Relaxed structures: Ti3Nb2Al3

In Ti3Nb2Al3, every Ti atom was replaced by Zr or Hf. Each began in the structure of Ti3Nb2Al3, and the atoms and the lattice relaxed within its symmetry.

Hf3Nb2Al3 (P63/mcm), held on the lattice of Ti3Nb2Al3, relaxed in PBEsol (VASP):
{"group": "P6_3/mcm", "cell": {"a": 7.785, "c": 5.165}, "sites": [["Al", "6g", 0, 0.4033, 0.75], ["Hf", "6g", 0, 0.238, 0.25], ["Nb", "4d", "1/3", "2/3", 0]]}
